ZnZr4In5 (P4/mmm)

This crystal was derived from MgZr4In5 (P4/mmm) by replacing Mg by Zn.

How was it computed?
r2SCAN: meta-GGA DFT (our DFT code), gave the structure
HSE06: hybrid DFT (our DFT code), at the r2SCAN geometry
PBEsol: plane-wave DFT (our DFT code), relaxed for itself
PET-OMAD-S: machine-learned potential, relaxed for itself

Computing times, on virtual CPUs of a shared AMD EPYC server
Method | k-points | One run
r2SCAN (our DFT code) | 11×11×2 | 53 s on 1 CPU
r2SCAN (VASP) | 11×11×2 | not given
PBEsol (our DFT code) | 11×11×2 | 33 s on 1 CPU
OFR2 (VASP) | 11×11×2 | not given
LAK (VASP) | 11×11×2 | not given
HSE06 (our DFT code) | 10×10×2 | 51 s on 8 CPUs
HSEsol (our DFT code) | 10×10×2 | 34 s on 8 CPUs
PET-OMAD-S | n/a | under 1 s on 1 CPU
One run is the wall time to compute the 10-atom cell from scratch, at fixed geometry with those k-points, plus any analysis of its bands, orbitals and charges, which differs between methods.

A machine-learned potential finds that this structure, once disturbed, distorts and gains at least 25 meV per atom. HSE06 tends to make a metal's bands too wide and its moments too large, so a GGA is often nearer to measurement. The density of states is a broadened average over interpolated bands, and can be 20% or more from the value at the Fermi level itself. The k-mesh alone can make changes of about 3% in the density of states, so its trend here is hardly resolved.

Where are the atoms?
The crystal is tetragonal (P4/mmm). Its primitive cell in fractional coordinates:
a, b, c = 3.209, 3.209, 20.87 Å; α, β, γ = 90°, 90°, 90°
Zn 0 0 0
Zr 0 0 0.1881
Zr 0 0 0.8119
Zr 0 0 0.3958
Zr 0 0 0.6042
In 0.5 0.5 0.5
In 0.5 0.5 0.087
In 0.5 0.5 0.913
In 0.5 0.5 0.2923
In 0.5 0.5 0.7077

What does the calculation predict?
Property | r2SCAN | HSE06 | PBEsol | PET-OMAD-S
Formation energy (eV/atom) | −0.295 | n/a | −0.259 | −0.263
Volume per atom (Å³) | 21.49 | n/a | 20.88 | 20.80
Bulk modulus (GPa) | n/a | n/a | 91 | n/a
Density of states at E_F (states/eV per atom) | 0.55 | 0.47 | 0.59 | n/a
Highest phonon at Γ (cm⁻¹) | n/a | n/a | 190 | 191

It has no band gap in r2SCAN, and the states at the Fermi level are mainly Zr d. It has none in HSE06 or HSEsol either.

What is known of its stability?
At 0 K, PBEsol finds no imaginary vibration at the zone centre, though PET-OMAD-S finds it unstable against strain.